Relaxed structures: Mn5Al8

In Mn5Al8, one Mn atom in 10 (next to 7 Al and 5 Mn) was replaced by Nb, Ta or W. All runs used one cell of 26 atoms, in which the atoms and the lattice relaxed.

Nb substituting for Mn (next to 7 Al and 5 Mn) in Mn5Al8 (R3m), 1 in 10, spin-polarized, relaxed in r2SCAN (doubtful):
26
Lattice="-0.0778 0.0449 -7.9621 -6.5064 -3.8476 -2.6963 0.0789 7.5585 -2.6963" pbc="T T T"
Mn -6.528 -1.181 -10.363
Mn -2.241 6.244 -10.363
Al -4.243 2.45 -10.249
Al -4.162 -0.608 -9.44
Al -1.554 3.909 -9.44
Al -6.422 1.069 -9.078
Al -4.137 5.027 -9.078
Mn -5.162 -2.945 -8.878
Mn -0.03 5.943 -8.878
Mn -2.396 1.383 -8.669
Al -4.96 2.864 -7.558
Al -4.115 0.259 -6.826
Al -2.282 3.434 -6.826
Mn -1.569 0.906 -6.149
Nb -4.075 2.353 -5.085
Al -2.404 -1.286 -4.865
Al -0.089 2.725 -4.865
Al -6.492 -2.183 -4.814
Al -1.355 6.714 -4.814
Al -0.042 0.024 -4.273
Al -4.923 -0.026 -4.114
Al -2.439 4.277 -4.114
Mn -4.291 -2.488 -3.476
Al -2.224 1.284 -3.524
Mn 0.009 4.96 -3.476
Mn -0.024 0.014 -0.086

Nb substituting for Mn (next to 7 Al and 5 Mn) in Mn5Al8 (R3m), 1 in 10, spin-polarized, relaxed in PBEsol (doubtful):
26
Lattice="-0.0364 0.021 -7.7316 -6.306 -3.6834 -2.597 0.0369 7.3028 -2.597" pbc="T T T"
Al -4.066 2.347 -9.83
Al -3.966 -0.644 -9.184
Al -1.425 3.757 -9.184
Al -6.299 1.029 -8.827
Al -4.041 4.941 -8.827
Mn -5.013 -2.881 -8.615
Mn -0.011 5.782 -8.615
Mn -2.182 1.26 -8.502
Mn -0.105 0.06 -7.717
Mn -2.171 -1.216 -7.348
Mn -0.032 2.488 -7.348
Al -4.927 2.845 -7.272
Al -3.884 0.413 -6.648
Al -2.3 3.157 -6.648
Mn -1.413 0.816 -6.029
Mn -6.264 1.103 -5.995
Mn -4.088 4.873 -5.995
Nb -4.153 2.398 -4.827
Al -2.307 -1.27 -4.745
Al -0.053 2.633 -4.745
Al -6.278 -2.118 -4.556
Al -1.305 6.496 -4.556
Al -0.03 0.017 -4.184
Al -4.855 -0.035 -3.97
Al -2.397 4.222 -3.97
Al -2.178 1.258 -3.485

Ta substituting for Mn (next to 7 Al and 5 Mn) in Mn5Al8 (R3m), 1 in 10, spin-polarized, relaxed in PBEsol (doubtful):
26
Lattice="-0.0367 0.0212 -7.7432 -6.3016 -3.6799 -2.6011 0.0361 7.2973 -2.6011" pbc="T T T"
Al -4.062 2.345 -9.843
Al -3.963 -0.642 -9.2
Al -1.426 3.753 -9.2
Al -6.296 1.03 -8.838
Al -4.04 4.938 -8.838
Mn -5.004 -2.875 -8.617
Mn -0.012 5.771 -8.617
Mn -2.183 1.26 -8.521
Mn -0.116 0.067 -7.726
Mn -2.171 -1.219 -7.362
Mn -0.03 2.49 -7.362
Al -4.926 2.844 -7.29
Al -3.876 0.418 -6.663
Al -2.3 3.148 -6.663
Mn -1.413 0.816 -6.033
Mn -6.251 1.105 -6.005
Mn -4.083 4.861 -6.005
Al -2.303 -1.274 -4.753
Ta -4.169 2.407 -4.833
Al -0.048 2.631 -4.753
Al -6.276 -2.117 -4.562
Al -1.304 6.493 -4.562
Al -0.031 0.018 -4.189
Al -4.851 -0.038 -3.977
Al -2.393 4.22 -3.977
Al -2.179 1.258 -3.493

W substituting for Mn (next to 7 Al and 5 Mn) in Mn5Al8 (R3m), 1 in 10, spin-polarized, relaxed in r2SCAN (doubtful):
26
Lattice="-0.0222 0.0128 -7.9215 -6.4523 -3.7362 -2.6525 0.0095 7.456 -2.6525" pbc="T T T"
Al -4.177 2.411 -10.13
Al -4.102 -0.505 -9.365
Al -1.614 3.805 -9.365
Al -6.441 1.11 -8.944
Al -4.182 5.023 -8.944
Mn -5.015 -2.866 -8.787
Mn -0.025 5.776 -8.787
Mn -2.269 1.31 -8.68
Mn -2.287 -1.302 -7.623
Mn -0.016 2.631 -7.623
Al -6.454 -1.079 -7.495
Al -2.293 6.129 -7.495
Al -5.012 2.894 -7.431
Al -4.009 0.397 -6.754
Al -2.348 3.273 -6.754
Mn -1.518 0.877 -6.116
W -4.147 2.395 -4.993
Al -6.453 -2.07 -4.764
Al -1.434 6.624 -4.764
Al -0.017 0.01 -4.268
Al -4.847 0.029 -4.082
Al -2.449 4.183 -4.082
Al -2.249 1.298 -3.581
Mn -4.216 -2.408 -3.416
Mn -0.023 4.855 -3.416
Mn -0.008 0.005 -0.058

W substituting for Mn (next to 7 Al and 5 Mn) in Mn5Al8 (R3m), 1 in 10, spin-polarized, relaxed in PBEsol:
26
Lattice="-0.0289 0.0167 -7.6943 -6.2814 -3.6406 -2.5805 0.0121 7.2602 -2.5805" pbc="T T T"
Al -4.048 2.337 -9.774
Al -3.946 -0.607 -9.133
Al -1.447 3.721 -9.133
Mn -4.981 -2.853 -8.568
Mn -0.02 5.74 -8.568
Mn -2.187 1.263 -8.5
Mn -0.079 0.046 -7.68
Mn -2.155 -1.219 -7.304
Mn -0.022 2.476 -7.304
Al -4.933 2.848 -7.211
Al -3.834 0.478 -6.617
Al -2.331 3.082 -6.617
Al -4.068 -2.323 -6.187
Al -0.022 4.684 -6.187
Mn -1.38 0.797 -6.007
Mn -6.251 1.118 -5.953
Mn -4.094 4.855 -5.953
W -4.172 2.409 -4.78
Al -2.283 -1.283 -4.715
Al -0.03 2.619 -4.715
Al -6.275 -2.077 -4.525
Al -1.339 6.473 -4.525
Al -0.028 0.016 -4.154
Al -4.829 -0.006 -3.965
Al -2.41 4.185 -3.965
Al -2.205 1.273 -3.5
